Relaxed structures: HfTaSi

In HfTaSi, every Hf atom was replaced by Zr or W. Each began in the structure of HfTaSi, and the atoms and the lattice relaxed within its symmetry.

HfTaSi (Ima2), relaxed in vdW-DF2 (SIESTA):
{"group": "Ima2", "cell": {"a": 5.231, "b": 6.446, "c": 6.429}, "sites": [["Hf", "4b", 0.25, 0.6572, 0.4075], ["Si", "4a", 0, 0, 0.2532], ["Ta", "4b", 0.25, 0.1622, 0.5893]]}

ZrTaSi (Ima2), relaxed in PBE (Quantum ESPRESSO):
{"group": "Ima2", "cell": {"a": 5.197, "b": 6.392, "c": 6.387}, "sites": [["Si", "4a", 0, 0, 0.2541], ["Ta", "4b", 0.25, 0.163, 0.5879], ["Zr", "4b", 0.25, 0.6574, 0.408]]}

ZrTaSi (Ima2), relaxed in vdW-DF2 (SIESTA):
{"group": "Ima2", "cell": {"a": 5.289, "b": 6.489, "c": 6.477}, "sites": [["Si", "4a", 0, 0, 0.2544], ["Ta", "4b", 0.25, 0.1629, 0.5883], ["Zr", "4b", 0.25, 0.6569, 0.4073]]}

WTaSi (Ima2), relaxed in PBEsol (our DFT code):
{"group": "Ima2", "cell": {"a": 4.989, "b": 6.016, "c": 6.018}, "sites": [["Si", "4a", 0, 0, 0.2454], ["Ta", "4b", 0.25, 0.1562, 0.5899], ["W", "4b", 0.25, 0.67, 0.4147]]}

WTaSi (Ima2), relaxed in PBE (Quantum ESPRESSO):
{"group": "Ima2", "cell": {"a": 5.031, "b": 6.067, "c": 6.069}, "sites": [["Si", "4a", 0, 0, 0.2452], ["Ta", "4b", 0.25, 0.1563, 0.5897], ["W", "4b", 0.25, 0.6704, 0.4151]]}

WTaSi (Ima2), held on the lattice of HfTaSi, relaxed in PBEsol (our DFT code):
{"group": "Ima2", "cell": {"a": 5.106, "b": 6.299, "c": 6.288}, "sites": [["Si", "4a", 0, 0, 0.2439], ["Ta", "4b", 0.25, 0.1547, 0.5891], ["W", "4b", 0.25, 0.6754, 0.417]]}

WTaSi (Ima2), held on the lattice of HfTaSi, relaxed in PBE (Quantum ESPRESSO):
{"group": "Ima2", "cell": {"a": 5.155, "b": 6.365, "c": 6.35}, "sites": [["Si", "4a", 0, 0, 0.2437], ["Ta", "4b", 0.25, 0.1548, 0.5888], ["W", "4b", 0.25, 0.6763, 0.4175]]}
